Relaxed structures: MnHfO3

One point defect at a time was put into MnHfO3: O vacancy; Hf-on-Mn antisite. The perfect cell has 40 atoms. Its lattice was held, and the atoms relaxed.

A neutral O vacancy in MnHfO3 (R3c), 40-atom cell, spin-polarized, relaxed in LDA:
39
Lattice="5.2531 -3.0329 4.7426 0 6.0658 4.7426 -5.2531 -3.0329 4.7426" pbc="T T T"
O 0.837 -1.713 3.246
O -1.881 0.12 3.26
O 1.028 1.582 3.27
Mn 0.006 -0.012 4.013
O -3.483 -3.197 5.641
O 1.778 -3.24 5.578
O -0.707 -1.386 5.641
O 4.503 -1.415 5.638
O -3.655 0.074 5.64
O 1.597 0.069 5.647
O 1.888 3.15 5.615
O -0.841 1.381 5.669
O -1 4.606 5.685
Mn -2.615 -1.511 6.382
Mn 2.612 -1.541 6.377
Mn 0.04 3.002 6.448
Hf 0.021 0.049 7.051
O 0.852 -4.72 8.002
O -1.89 -2.931 8.006
O 1.033 -1.437 8.005
O -1.748 -0.166 8.006
O 3.456 -0.129 8.011
O -4.519 1.619 8.004
O -1.613 3.105 8.049
O 3.633 3.081 8.023
Mn 2.528 1.514 8.735
Mn 0.01 -3.034 8.751
Mn -2.641 1.501 8.757
Hf -2.621 -1.516 9.41
Hf 2.635 -1.506 9.409
Hf -0.023 3.027 9.408
O -0.85 -1.683 10.375
O 1.903 0.095 10.4
O -1.024 1.577 10.386
Mn 0.013 0 11.133
Hf -0.015 -3.036 11.782
Hf -2.625 1.508 11.782
Hf 2.646 1.51 11.775
Hf -0.014 -0.017 14.158

A neutral Hf-on-Mn antisite in MnHfO3 (R3c), 40-atom cell, spin-polarized, relaxed in LDA:
{"group": "R3", "cell": {"a": 10.506, "c": 14.228}, "sites": [["Hf", "3a", 0, 0, 0.4962], ["Hf", "3a", 0, 0, 0.7899], ["Hf", "3a", 0, 0, 0.9977], ["Hf", "9b", 0.0029, 0.5017, 0.9928], ["Hf", "9b", 0.1687, 0.8255, 0.8275], ["Mn", "3a", 0, 0, 0.2855], ["Mn", "9b", 0.1652, 0.3385, 0.1155], ["Mn", "9b", 0.1661, 0.3395, 0.6157], ["O", "9b", 0.0043, 0.6564, 0.8981], ["O", "9b", 0.007, 0.8521, 0.3966], ["O", "9b", 0.0071, 0.8274, 0.7319], ["O", "9b", 0.0078, 0.3557, 0.3943], ["O", "9b", 0.0128, 0.1551, 0.8919], ["O", "9b", 0.0132, 0.1843, 0.2296], ["O", "9b", 0.1697, 0.6793, 0.7302], ["O", "9b", 0.1736, 0.4881, 0.2297]]}
